Crystal record: Ca3W2O9 (R-3m)

Ca3W2O9 was modelled from Ba3W2O9 (R-3m) by replacing Ba by Ca.

How was it computed?
Our DFT code relaxed the cell in HSE06, with our DFT code's soft PAW datasets, plane waves to 420 eV, Gaussian smearing of 0.02 eV. A copy was also relaxed with r2SCAN (our DFT code) and the machine-learned potential PET-MAD-S 1.6+D3(BJ).

Computing times, on virtual CPUs of a shared AMD EPYC server
Method | k-points | One run
HSE06 (our DFT code) | 6×6×6 | 57 s on 6 CPUs
r2SCAN (our DFT code) | 6×6×6 | 48 s on 1 CPU
r2SCAN+D3(BJ)-ATM (our DFT code) | 6×6×6 | 27 s on 1 CPU
DD-RSH-CAM (our DFT code) | 3×3×3 | 65 s on 1 CPU
HSE06+BSE (VASP) | 5×5×5 | not given
PET-MAD-S 1.6+D3(BJ) | n/a | under 1 s on 1 CPU
One run is the wall time to compute the 14-atom cell from scratch, at fixed geometry with those k-points, plus any analysis of its bands, orbitals and charges, which differs between methods. One run of DD-RSH-CAM (our DFT code) leaves out the run for its permittivity. The time of a method with +BSE in its name includes its semilocal bands and screening, but not the run whose gap it borrows.

A machine-learned potential finds that this structure, once disturbed, distorts and gains at least 39 meV per atom. Spin-orbit coupling is left out of the properties listed below, though the crystal holds W.

What does the calculation predict?
Property | HSE06 | r2SCAN | PET-MAD-S 1.6+D3(BJ)
Band gap (eV) | 3.83 | 2.81 | n/a
Formation energy (eV/atom) | −2.606 | −2.826 | n/a
Volume per atom (Å³) | 12.00 | 11.97 | 11.81
Bulk modulus (GPa) | n/a | n/a | 136

In HSE06 the gap is indirect. The hybrid DD-RSH-CAM in our DFT code disagrees on the band gap, giving 4.91 eV. Excitons were added by the Bethe-Salpeter equation (HSE06+BSE, in VASP), on r2SCAN bands moved rigidly to the gap of HSE06. In tests, such excitons' binding energies lay 10 to 90% above those of published calculations. The ions are held still. In a polar crystal their screening weakens the real binding, at times severalfold if it is well under 1 eV. The equation's k-mesh and limited bands can put its refractive index 5% off, or 10% near the absorption edge. HSE06's gap is often 1 to 3 eV too narrow in a wide-gap crystal, and about 1 eV in a thin film, which puts the excitons too low by as much, and an index up to 15% too high. In HSE06+BSE, the lowest direct exciton's binding energy is 0.57 eV, the lowest bright exciton's energy is 3.34 eV and the mean refractive index at 589 nm is 2.28. The binding energy counts from the smallest direct gap, and that exciton is dark or weak.

What is known of its stability?
At 0 K, PBEsol in the program VASP finds it unstable, with imaginary vibration at the zone centre (down to 155i cm⁻¹).

Where are the atoms?
The crystal is trigonal (R-3m). Its primitive cell in extended XYZ format, in Å:
14
Lattice="-5.4277 0 0 2.7138 -4.7005 0 2.7138 1.5668 6.5835" pbc="T T T"
O -2.714 0 0
O 1.357 -2.35 0
O -1.357 -2.35 0
O -1.344 -2.358 4.442
O 1.344 -0.776 2.142
O -2.714 0.015 4.442
O 2.714 -3.149 2.142
O 1.344 -2.358 4.442
O -1.344 -0.776 2.142
Ca 0 0 0
Ca 0 0 3.986
Ca 0 -3.134 2.598
W -2.714 -1.567 1.26
W 2.714 -1.567 5.323